Relaxed structures: HoNiGe2

Films of HoNiGe2 with (001) faces were cut to different thicknesses. Each has the bulk's composition, and bare surfaces. The in-plane lattice was held at the bulk's, and all atoms relaxed.

HoNiGe2 (Cmcm), spin-polarized, relaxed in PBEsol:
{"group": "Cmcm", "cell": {"a": 4.089, "b": 16.657, "c": 4.071}, "sites": [["Ge", "4c", 0, 0.25, 0.75], ["Ge", "4c", 0, 0.4573, 0.25], ["Ho", "4c", 0, 0.1082, 0.25], ["Ni", "4c", 0, 0.3211, 0.25]]}

HoNiGe2 (Cmcm), spin-polarized, relaxed in r2SCAN:
{"group": "Cmcm", "cell": {"a": 4.112, "b": 16.825, "c": 4.069}, "sites": [["Ge", "4c", 0, 0.25, 0.75], ["Ge", "4c", 0, 0.4572, 0.25], ["Ho", "4c", 0, 0.1084, 0.25], ["Ni", "4c", 0, 0.3214, 0.25]]}

The (001) surface of HoNiGe2 (Cmcm), 4.1 Å film, spin-polarized, relaxed in PBEsol:
8
Lattice="8.5784 0.002 0 -0.9753 3.9706 0 0 0 15.0363" pbc="T T F"
Ge 3.531 2.972 6.397
Ge 7.467 1.834 6.454
Ni 5.2 1.277 6.576
Ho 1.726 0.424 6.702
Ho 5.877 3.549 8.334
Ni 2.404 2.695 8.46
Ge 4.072 1 8.639
Ge 0.136 2.138 8.582
